Relaxed structures: ZnCuSn2O6

In ZnCuSn2O6, every Sn atom was replaced by Si or Hf. Each began in the structure of ZnCuSn2O6, and the atoms and the lattice relaxed within its symmetry.

ZnCuSi2O6 (R3), spin-polarized, unstable to distortion according to a learned potential, relaxed in r2SCAN (VASP):
{"group": "R3", "cell": {"a": 4.741, "c": 13.77}, "sites": [["Cu", "3a", 0, 0, 0.8625], ["O", "9b", 0.0096, 0.6302, 0.9289], ["O", "9b", 0.0488, 0.3431, 0.4056], ["Si", "3a", 0, 0, 0.3402], ["Si", "3a", 0, 0, 0.6598], ["Zn", "3a", 0, 0, 0.134]]}

ZnCuHf2O6 (R3), spin-polarized, unstable to distortion according to a learned potential, relaxed in PBEsol (VASP):
{"group": "R3", "cell": {"a": 5.313, "c": 13.875}, "sites": [["Cu", "3a", 0, 0, 0.1436], ["Hf", "3a", 0, 0, 0.3545], ["Hf", "3a", 0, 0, 0.6466], ["O", "9b", 0.0072, 0.3043, 0.2508], ["O", "9b", 0.0327, 0.6704, 0.4136], ["Zn", "3a", 0, 0, 0.8621]]}
